Relaxed structures: Cu2Sb2Se5

Biaxial strain was applied to a sheet of Cu2Sb2Se5 in its plane. Positive strain is tensile. Only the atoms relaxed in the strained cells.

A sheet of Cu2Sb2Se5, unstable to distortion according to a learned potential, relaxed in PBE (GPAW):
9
Lattice="3.8919 0 0 -1.9459 3.3705 0 0 0 25.5094" pbc="T T F"
Se 0 2.247 6.455
Sb 0 0 8.084
Se 1.946 1.123 10.004
Cu 0 2.247 11.332
Se 0 0 12.755
Cu 1.946 1.123 14.178
Se 0 2.247 15.505
Sb 0 0 17.425
Se 1.946 1.123 19.054

A sheet of Cu2Sb2Se5, -2% biaxial strain in its plane, relaxed in PBE (GPAW):
9
Lattice="3.8141 0 0 -1.907 3.3031 0 0 0 25.5094" pbc="T T F"
Se 0 2.202 6.325
Sb 0 0 7.994
Se 1.907 1.101 9.937
Cu 0 2.202 11.31
Se 0 0 12.755
Cu 1.907 1.101 14.2
Se 0 2.202 15.573
Sb 0 0 17.516
Se 1.907 1.101 19.184

A sheet of Cu2Sb2Se5, -1% biaxial strain in its plane, relaxed in PBE (GPAW):
9
Lattice="3.853 0 0 -1.9265 3.3368 0 0 0 25.5094" pbc="T T F"
Se 0 2.225 6.389
Sb 0 0 8.039
Se 1.927 1.112 9.969
Cu 0 2.225 11.321
Se 0 0 12.755
Cu 1.927 1.112 14.188
Se 0 2.225 15.54
Sb 0 0 17.47
Se 1.927 1.112 19.12

A sheet of Cu2Sb2Se5, +1% biaxial strain in its plane, relaxed in PBE (GPAW):
9
Lattice="3.9309 0 0 -1.9654 3.4042 0 0 0 25.5094" pbc="T T F"
Se 0 2.269 6.521
Sb 0 0 8.129
Se 1.965 1.135 10.038
Cu 0 2.269 11.342
Se 0 0 12.755
Cu 1.965 1.135 14.167
Se 0 2.269 15.471
Sb 0 0 17.381
Se 1.965 1.135 18.988

A sheet of Cu2Sb2Se5, +2% biaxial strain in its plane, relaxed in PBE (GPAW):
9
Lattice="3.9698 0 0 -1.9849 3.4379 0 0 0 25.5094" pbc="T T F"
Se 0 2.292 6.586
Sb 0 0 8.173
Se 1.985 1.146 10.071
Cu 0 2.292 11.353
Se 0 0 12.755
Cu 1.985 1.146 14.156
Se 0 2.292 15.438
Sb 0 0 17.336
Se 1.985 1.146 18.924
